TaMo3As4 (Cmc21)

This crystal was modelled from NbMo3As4 (Cmc21; itself made from MoAs by substitution) by replacing Nb by Ta.

Structure relaxed by PBE in the program VASP. Relaxed separately: the machine-learned potential SevenNet-0.

Computing times, on virtual CPUs of a shared server
Method | k-points | One run
PBE (VASP) | 5×5×5 | 2.2 min on 4 CPUs
SevenNet-0 | n/a | under 1 s on 1 CPU
One run is the wall time to compute the 16-atom cell from scratch, at fixed geometry with those k-points, plus any analysis of its bands, orbitals and charges, which differs between methods.

The density of states is a broadened average over interpolated bands, and can be 20% or more from the value at the Fermi level itself.

data_TaMo3As4
_symmetry_space_group_name_H-M 'Cmc21'
_symmetry_Int_Tables_number 36
_cell_length_a 6.865
_cell_length_b 12.917
_cell_length_c 6.087
_cell_angle_alpha 90
_cell_angle_beta 90
_cell_angle_gamma 90
loop_
_atom_site_label
_atom_site_fract_x
_atom_site_fract_y
_atom_site_fract_z
As1 0 0.6629 0.1869
As2 0.2559 0.4085 0.3109
As3 0 0.1601 0.1949
Ta1 0 0.4659 0.0097
Mo1 0 0.0328 0.514
Mo2 0.2558 0.2163 0.4864

Property | PBE | SevenNet-0
Formation energy (eV/atom) | −0.297 | −0.405
Volume per atom (Å³) | 16.87 | 16.92
Bulk modulus (GPa) | n/a | 156
Density of states within 0.4 eV of E_F (states/eV per atom) | 0.61 | n/a

It has no band gap in PBE, and the states at the Fermi level are mainly Mo d.

At 0 K, SevenNet-0 finds no imaginary vibration in a supercell of 32 atoms.